Relaxed structures: In2AlAs2Sb

In In2AlAs2Sb, one As atom in 10 was replaced by Si, S or Se. All runs used one cell of 30 atoms, in which the atoms and the lattice relaxed.

In2AlAs2Sb (I-4m2), relaxed in PBEsol (our DFT code):
{"group": "I-4m2", "cell": {"a": 4.302, "c": 18.309}, "sites": [["Al", "2c", 0, 0.5, 0.25], ["As", "4e", 0, 0, 0.1796], ["In", "4f", 0, 0.5, 0.5955], ["Sb", "2b", 0, 0, 0.5]]}

In2AlAs2Sb (I-4m2), relaxed in SG4 (VASP):
{"group": "I-4m2", "cell": {"a": 4.299, "c": 18.195}, "sites": [["Al", "2c", 0, 0.5, 0.25], ["As", "4e", 0, 0, 0.1799], ["In", "4f", 0, 0.5, 0.5955], ["Sb", "2b", 0, 0, 0.5]]}

In2AlAs2Sb (I-4m2), relaxed in r2SCAN+SOC (our DFT code):
{"group": "I-4m2", "cell": {"a": 4.313, "c": 18.333}, "sites": [["Al", "2c", 0, 0.5, 0.25], ["As", "4e", 0, 0, 0.1798], ["In", "4f", 0, 0.5, 0.5953], ["Sb", "2b", 0, 0, 0.5]]}

Si substituting for As in In2AlAs2Sb (I-4m2), 1 in 10, relaxed in r2SCAN (our DFT code):
30
Lattice="-4.2518 -8.6161 0 8.5052 -4.3089 0 -6.3785 -2.1536 9.3042" pbc="T T T"
Sb 2.127 -10.771 0.031
Sb -2.092 -6.47 0.016
Sb 2.091 -6.493 0.013
Sb 6.415 -6.432 0.013
Sb 2.092 -2.146 0.016
In -2.126 -8.616 1.785
In 2.134 -8.618 1.813
In -2.122 -4.293 1.76
In 2.123 -4.323 1.76
In 6.372 -4.307 1.813
As 0 -4.308 3.346
As -4.24 -8.626 3.358
As -0.011 -8.607 3.358
As 4.279 -8.615 3.352
As 4.227 -4.31 3.352
Al 4.253 -6.463 4.646
Al -4.269 -10.777 4.654
Al 0.016 -10.768 4.671
Al -4.268 -6.464 4.671
Al 0.017 -6.456 4.654
Si -6.378 -6.462 5.917
As -6.387 -10.778 5.983
As -2.141 -10.763 5.964
As -2.11 -6.47 5.964
As 2.136 -6.455 5.983
In -6.378 -8.532 7.428
In -6.378 -4.392 7.428
In -2.111 -12.912 7.514
In -2.126 -8.616 7.525
In -2.14 -4.32 7.514

Si substituting for As in In2AlAs2Sb (I-4m2), 1 in 10, relaxed in PBEsol (our DFT code):
30
Lattice="-4.234 -8.5896 0 8.4699 -4.2958 0 -6.3519 -2.1469 9.2637" pbc="T T T"
Sb 2.118 -10.738 0.033
Sb -2.076 -6.451 0.015
Sb 2.075 -6.478 0.013
Sb 6.395 -6.408 0.013
Sb 2.076 -2.139 0.015
In -2.111 -4.278 1.745
In 2.112 -4.312 1.745
In -2.117 -8.59 1.774
In 2.125 -8.594 1.807
In 6.345 -4.291 1.807
As -4.22 -8.598 3.344
As -0.013 -8.582 3.344
As 4.266 -8.59 3.334
As 0 -4.295 3.328
As 4.205 -4.295 3.334
Al -4.252 -10.745 4.634
Al 0.013 -10.736 4.65
Al -4.246 -6.444 4.65
Al 0.018 -6.435 4.634
Al 4.235 -6.443 4.623
As -2.132 -10.728 5.945
As -2.101 -6.452 5.945
Si -6.352 -6.442 5.888
As -6.361 -10.746 5.963
As 2.128 -6.433 5.963
In -6.351 -8.507 7.391
In -6.352 -4.377 7.391
In -2.101 -12.87 7.486
In -2.117 -8.59 7.501
In -2.133 -4.31 7.486

Si substituting for As in In2AlAs2Sb (I-4m2), 1 in 10, relaxed in SG4 (VASP):
30
Lattice="-4.227 -8.5826 0 8.4562 -4.2925 0 -6.3416 -2.1451 9.2562" pbc="T T T"
Sb 2.115 -10.729 0.035
Sb 2.069 -6.477 0.013
Sb -2.068 -6.445 0.015
Sb 6.388 -6.399 0.013
Sb 2.069 -2.138 0.015
In -2.107 -4.272 1.745
In 2.108 -4.311 1.745
In -2.113 -8.583 1.774
In 2.122 -8.589 1.812
In 6.335 -4.287 1.812
As -4.212 -8.591 3.347
As -0.014 -8.575 3.347
As 4.261 -8.584 3.337
As 0 -4.292 3.33
As 4.196 -4.292 3.337
Al -4.245 -10.736 4.63
Al 0.012 -10.727 4.646
Al -4.238 -6.438 4.646
Al 0.019 -6.429 4.63
Al 4.229 -6.438 4.619
As -2.129 -10.719 5.937
Si -6.341 -6.437 5.875
As -2.097 -6.447 5.937
As -6.351 -10.738 5.955
As 2.125 -6.428 5.955
In -6.34 -8.498 7.376
In -6.343 -4.376 7.376
In -2.096 -12.859 7.477
In -2.113 -8.583 7.492
In -2.13 -4.307 7.477

Si substituting for As in In2AlAs2Sb (I-4m2), 1 in 10, relaxed in r2SCAN+SOC (our DFT code):
30
Lattice="-4.2546 -8.6198 0 8.5104 -4.3106 0 -6.3825 -2.1546 9.2898" pbc="T T T"
Sb 2.128 -10.775 0.03
Sb -2.093 -6.473 0.016
Sb 2.093 -6.495 0.013
Sb 6.418 -6.436 0.013
Sb 2.094 -2.147 0.016
In -2.127 -8.62 1.781
In 2.135 -8.622 1.808
In -2.124 -4.296 1.756
In 2.124 -4.324 1.756
In 6.376 -4.308 1.808
As 4.281 -8.619 3.345
As 0 -4.31 3.34
As 4.23 -4.312 3.345
As -4.244 -8.629 3.351
As -0.01 -8.611 3.351
Al -4.272 -10.781 4.647
Al 0.018 -6.459 4.647
Al 4.255 -6.465 4.639
Al 0.016 -10.773 4.665
Al -4.27 -6.467 4.665
Si -6.382 -6.465 5.912
As -6.391 -10.783 5.975
As -2.143 -10.767 5.956
As -2.111 -6.473 5.956
As 2.137 -6.457 5.975
In -6.382 -8.537 7.418
In -6.382 -4.392 7.418
In -2.113 -12.917 7.504
In -2.127 -8.62 7.515
In -2.141 -4.323 7.504

Si substituting for As in In2AlAs2Sb (I-4m2), 1 in 10, relaxed in HSE06 (our DFT code):
30
Lattice="-4.2766 -8.6093 0 8.5485 -4.3024 0 -6.4125 -2.1535 9.2709" pbc="T T T"
Sb 2.135 -10.76 0.02
Sb -2.108 -6.465 0.006
Sb 2.104 -6.484 0.004
Sb 6.442 -6.427 0.004
Sb 2.106 -2.144 0.006
In -2.139 -8.609 1.776
In 2.141 -8.61 1.801
In -2.135 -4.291 1.751
In 2.133 -4.317 1.751
In 6.405 -4.3 1.801
As -4.266 -8.616 3.336
As -0.013 -8.601 3.336
As 4.296 -8.607 3.33
As -0.001 -4.304 3.325
As 4.25 -4.304 3.33
Al -4.293 -10.766 4.64
Al 0.014 -6.451 4.64
Al 4.273 -6.455 4.631
Al 0.017 -10.759 4.66
Al -4.295 -6.458 4.66
As -2.153 -10.754 5.947
Si -6.413 -6.458 5.908
As -2.126 -6.464 5.947
As -6.423 -10.768 5.965
As 2.144 -6.449 5.965
In -6.414 -8.532 7.42
In -6.413 -4.383 7.42
In -2.128 -12.902 7.498
In -2.139 -8.609 7.508
In -2.151 -4.316 7.498

S substituting for As in In2AlAs2Sb (I-4m2), 1 in 10, relaxed in r2SCAN (our DFT code):
30
Lattice="-4.3402 -8.6259 0 8.6785 -4.312 0 -6.5093 -2.1569 9.1693" pbc="T T T"
In 2.158 -8.614 1.726
In 6.52 -4.323 1.726
In -2.17 -8.626 1.77
In -2.176 -4.333 1.793
In 2.175 -4.293 1.793
As -4.358 -8.615 3.302
As 0.017 -8.637 3.302
As 4.305 -8.629 3.303
As 0 -4.313 3.314
As 4.373 -4.308 3.303
Al -4.316 -10.776 4.589
Al 0.034 -10.785 4.588
Al -4.374 -6.466 4.588
Al -0.025 -6.475 4.589
Al 4.339 -6.469 4.586
As -6.501 -10.77 5.844
S -6.51 -6.47 5.837
As 2.16 -6.481 5.844
As -2.134 -10.795 5.864
As -2.207 -6.457 5.864
In -2.175 -12.954 7.413
In -2.17 -8.626 7.393
In -2.166 -4.297 7.413
In -6.505 -8.676 7.454
In -6.514 -4.264 7.454
Sb -4.341 -12.939 9.153
Sb -0.025 -8.669 9.163
Sb -8.692 -8.619 9.166
Sb -4.316 -8.583 9.163
Sb -4.328 -4.32 9.166

S substituting for As in In2AlAs2Sb (I-4m2), 1 in 10, relaxed in PBEsol (our DFT code):
30
Lattice="-4.3291 -8.6027 0 8.6565 -4.3005 0 -6.4928 -2.1511 9.1098" pbc="T T T"
In 2.149 -8.587 1.709
In 6.506 -4.316 1.709
In -2.165 -8.603 1.756
In -2.174 -4.325 1.787
In 2.173 -4.277 1.787
As -4.346 -8.591 3.276
As 0.016 -8.615 3.276
As 4.288 -8.605 3.279
As 0 -4.301 3.291
As 4.368 -4.298 3.279
Al 0.043 -10.757 4.563
Al -4.3 -10.746 4.559
Al -0.03 -6.459 4.559
Al 4.328 -6.451 4.558
Al -4.373 -6.448 4.563
As -2.124 -10.769 5.827
As -6.481 -10.737 5.806
S -6.493 -6.452 5.813
As 2.151 -6.468 5.806
As -2.205 -6.436 5.827
In -2.165 -8.603 7.34
In -2.171 -12.925 7.364
In -6.488 -8.645 7.406
In -6.499 -4.259 7.406
In -2.159 -4.28 7.364
Sb -4.329 -12.904 9.094
Sb -0.029 -8.653 9.103
Sb -8.672 -8.595 9.107
Sb -4.301 -8.552 9.103
Sb -4.315 -4.31 9.107

S substituting for As in In2AlAs2Sb (I-4m2), 1 in 10, relaxed in SG4 (VASP):
30
Lattice="-4.3287 -8.5949 0 8.6554 -4.2965 0 -6.492 -2.1492 9.0793" pbc="T T T"
In 2.147 -8.575 1.704
In 6.508 -4.316 1.704
In -2.165 -8.595 1.757
In -2.176 -4.326 1.792
In 2.175 -4.269 1.792
As -4.346 -8.581 3.271
As 0.017 -8.608 3.271
As 4.283 -8.598 3.274
As 0 -4.297 3.288
As 4.372 -4.293 3.274
Al -4.297 -10.735 4.544
Al -0.032 -6.455 4.544
Al 4.327 -6.445 4.543
Al 0.049 -10.748 4.552
Al -4.378 -6.442 4.552
As -2.122 -10.761 5.8
As -6.479 -10.725 5.777
As 2.15 -6.464 5.777
S -6.492 -6.446 5.791
As -2.208 -6.429 5.8
In -2.172 -12.915 7.333
In -2.165 -8.595 7.309
In -2.157 -4.274 7.333
In -6.487 -8.634 7.375
In -6.498 -4.259 7.375
Sb -4.329 -12.892 9.063
Sb -0.03 -8.653 9.072
Sb -8.671 -8.587 9.075
Sb -4.3 -8.537 9.072
Sb -4.314 -4.306 9.075

S substituting for As in In2AlAs2Sb (I-4m2), 1 in 10, relaxed in r2SCAN+SOC (our DFT code):
30
Lattice="-4.3389 -8.6237 0 8.6762 -4.311 0 -6.5075 -2.1563 9.1679" pbc="T T T"
In 2.158 -8.612 1.726
In 6.518 -4.322 1.726
In -2.17 -8.624 1.77
In -2.175 -4.331 1.792
In 2.174 -4.292 1.792
As -4.356 -8.612 3.301
As 0.017 -8.635 3.301
As 4.305 -8.627 3.302
As 0 -4.312 3.313
As 4.371 -4.307 3.302
Al -4.314 -10.774 4.588
Al 0.034 -10.783 4.588
Al -4.373 -6.464 4.588
Al -0.025 -6.473 4.588
Al 4.338 -6.467 4.585
As -6.499 -10.768 5.844
S -6.508 -6.468 5.835
As 2.159 -6.479 5.844
As -2.133 -10.791 5.864
As -2.206 -6.456 5.864
In -2.174 -12.951 7.412
In -2.17 -8.624 7.393
In -2.165 -4.297 7.412
In -6.504 -8.674 7.453
In -6.512 -4.262 7.453
Sb -4.339 -12.935 9.152
Sb -0.024 -8.666 9.161
Sb -8.689 -8.617 9.165
Sb -4.315 -8.581 9.161
Sb -4.327 -4.319 9.165

Se substituting for As in In2AlAs2Sb (I-4m2), 1 in 10, relaxed in r2SCAN (our DFT code):
30
Lattice="-4.3567 -8.6441 0 8.7137 -4.3221 0 -6.5352 -2.161 9.1948" pbc="T T T"
Sb -2.208 -6.476 0.001
Sb 2.211 -6.463 0.006
Sb 6.503 -6.503 0.006
Sb 2.208 -2.168 0.001
In 2.181 -8.651 1.744
In 6.533 -4.315 1.744
In -2.178 -8.644 1.766
In -2.171 -4.331 1.785
In 2.171 -4.313 1.785
As -4.369 -8.642 3.295
As 0.012 -8.646 3.295
As 4.346 -8.644 3.302
As 0 -4.322 3.316
As 4.368 -4.322 3.302
Al -4.351 -10.8 4.596
Al -0.055 -10.804 4.561
Al -4.301 -6.484 4.561
Al -0.006 -6.488 4.596
Al 4.357 -6.483 4.598
As -6.533 -10.808 5.858
As -2.182 -10.808 5.882
Se -6.535 -6.483 5.892
As -2.175 -6.48 5.882
As 2.177 -6.48 5.858
In -2.186 -12.972 7.428
In -2.178 -8.644 7.421
In -2.17 -4.316 7.428
In -6.533 -8.759 7.524
In -6.537 -4.207 7.524
Sb -4.357 -12.966 9.173

Se substituting for As in In2AlAs2Sb (I-4m2), 1 in 10, relaxed in PBEsol (our DFT code):
30
Lattice="-4.3451 -8.6197 0 8.6907 -4.3101 0 -6.5179 -2.1548 9.1387" pbc="T T T"
Sb -2.204 -6.458 0.002
Sb 6.483 -6.491 0.006
Sb 2.208 -6.439 0.006
Sb 2.204 -2.162 0.002
In 2.174 -8.623 1.727
In 6.517 -4.307 1.727
In -2.172 -8.62 1.755
In -2.168 -4.322 1.778
In 2.168 -4.297 1.778
As -4.358 -8.618 3.27
As 0.013 -8.621 3.27
As 4.329 -8.618 3.278
As 0 -4.31 3.295
As 4.361 -4.311 3.278
Al -0.048 -10.774 4.536
Al -4.297 -6.465 4.536
Al -4.336 -10.768 4.568
Al -0.009 -6.471 4.568
Al 4.345 -6.465 4.571
As -6.514 -10.775 5.823
As -2.173 -10.781 5.848
As -2.171 -6.459 5.848
As 2.169 -6.464 5.823
Se -6.518 -6.465 5.866
In -2.181 -12.939 7.382
In -2.172 -8.62 7.373
In -2.164 -4.3 7.382
In -6.515 -8.728 7.479
In -6.52 -4.201 7.479
Sb -4.345 -12.93 9.116

Se substituting for As in In2AlAs2Sb (I-4m2), 1 in 10, relaxed in SG4 (VASP):
30
Lattice="-4.3441 -8.6134 0 8.688 -4.3066 0 -6.5161 -2.1534 9.111" pbc="T T T"
Sb -2.205 -6.453 0.002
Sb 6.48 -6.489 0.006
Sb 2.208 -6.431 0.006
Sb 2.205 -2.16 0.002
In 2.172 -8.615 1.725
In 6.516 -4.305 1.725
In -2.172 -8.613 1.756
In -2.168 -4.322 1.781
In 2.168 -4.291 1.781
As -4.358 -8.611 3.265
As 0.014 -8.616 3.265
As 4.326 -8.613 3.274
As 0 -4.307 3.292
As 4.362 -4.307 3.274
Al -0.045 -10.766 4.525
Al -4.299 -6.461 4.525
Al -4.334 -10.76 4.554
Al -0.01 -6.467 4.554
Al 4.344 -6.46 4.556
As -6.512 -10.766 5.797
As -2.173 -10.773 5.824
Se -6.516 -6.46 5.844
As -2.171 -6.454 5.824
As 2.168 -6.461 5.797
In -2.172 -8.613 7.345
In -2.182 -12.932 7.353
In -2.162 -4.295 7.353
In -6.514 -8.722 7.452
In -6.519 -4.198 7.452
Sb -4.344 -12.92 9.087

Se substituting for As in In2AlAs2Sb (I-4m2), 1 in 10, relaxed in r2SCAN+SOC (our DFT code):
30
Lattice="-4.3555 -8.6421 0 8.7114 -4.3212 0 -6.5334 -2.1605 9.1934" pbc="T T T"
Sb -2.206 -6.475 0.002
Sb 2.209 -6.462 0.006
Sb 6.502 -6.501 0.006
Sb 2.207 -2.167 0.002
In 2.181 -8.649 1.743
In 6.531 -4.314 1.743
In -2.178 -8.642 1.766
In -2.17 -4.33 1.784
In 2.17 -4.312 1.784
As -4.368 -8.64 3.294
As 0.012 -8.644 3.294
As 4.345 -8.643 3.301
As 0 -4.321 3.315
As 4.366 -4.321 3.301
Al -4.349 -10.797 4.595
Al -0.055 -10.802 4.561
Al -4.3 -6.482 4.561
Al -0.006 -6.487 4.595
Al 4.356 -6.482 4.597
As -6.532 -10.806 5.858
As -2.181 -10.806 5.882
Se -6.533 -6.482 5.891
As -2.174 -6.478 5.882
As 2.176 -6.478 5.858
In -2.186 -12.969 7.427
In -2.178 -8.642 7.421
In -2.17 -4.316 7.427
In -6.531 -8.757 7.522
In -6.536 -4.206 7.522
Sb -4.355 -12.963 9.171
